Crystal record: IrSeTe (Pmn21)

IrSeTe was modelled from RuSeTe (Pmn21; itself made from RuTe2 by substitution) by replacing Ru by Ir.

We optimised the atoms and lattice with plane-wave PBE in VASP, keeping the symmetry. For comparison we relaxed it with the machine-learned potential PET-MAD-S 1.6.

Computing times, on virtual CPUs of a shared server
Method | k-points | One run
PBE (VASP) | 10×8×6 | 3.2 min on 1 CPU
PET-MAD-S 1.6 | n/a | under 1 s on 1 CPU
One run is the wall time to compute the 6-atom cell from scratch, at fixed geometry with those k-points, plus any analysis of its bands, orbitals and charges, which differs between methods.

The density of states is a broadened average over interpolated bands, and can be 20% or more from the value at the Fermi level itself.

data_IrSeTe
_symmetry_space_group_name_H-M 'Pmn21'
_symmetry_Int_Tables_number 31
_cell_length_a 4.007
_cell_length_b 5.327
_cell_length_c 6.267
_cell_angle_alpha 90
_cell_angle_beta 90
_cell_angle_gamma 90
loop_
_atom_site_label
_atom_site_fract_x
_atom_site_fract_y
_atom_site_fract_z
Se1 0 0.98 0.3663
Ir1 0 0.7617 0.004
Te1 0 0.5265 0.6297

At 0 K, PET-MAD-S 1.6 finds no imaginary vibration in a supercell of 48 atoms.

Method | Formation energy (eV/atom) | Volume per atom (Å³) | Bulk modulus (GPa) | Density of states at E_F (states/eV per atom)
PBE | −0.215 | 22.30 | n/a | 0.82
PET-MAD-S 1.6 | −0.292 | 21.96 | 107 | n/a

It has no band gap in PBE.